Relaxed structures: Ru5Ir

In Ru5Ir, every Ir atom was replaced by Rh or Pt. Each began in the structure of Ru5Ir, and the atoms and the lattice relaxed within its symmetry.

Ru5Ir (R32), relaxed in PBE (GPAW):
{"group": "R32", "cell": {"a": 4.719, "c": 12.912}, "sites": [["Ir", "3a", 0, 0, 0], ["Ru", "6c", 0, 0, 0.3336], ["Ru", "9e", 0, 0.6671, 0.5]]}

Ru5Rh (R32), relaxed in PBEsol (our DFT code):
{"group": "R32", "cell": {"a": 4.661, "c": 12.764}, "sites": [["Rh", "3a", 0, 0, 0], ["Ru", "6c", 0, 0, 0.3335], ["Ru", "9e", 0, 0.6673, 0.5]]}

Ru5Pt (R32), relaxed in PBE (GPAW):
{"group": "R32", "cell": {"a": 4.732, "c": 12.995}, "sites": [["Pt", "3a", 0, 0, 0], ["Ru", "6c", 0, 0, 0.3331], ["Ru", "9e", 0, 0.6693, 0.5]]}

Ru5Pt (R32), relaxed in r2SCAN (our DFT code):
{"group": "R32", "cell": {"a": 4.707, "c": 12.911}, "sites": [["Pt", "3a", 0, 0, 0], ["Ru", "6c", 0, 0, 0.3331], ["Ru", "9e", 0, 0.6691, 0.5]]}
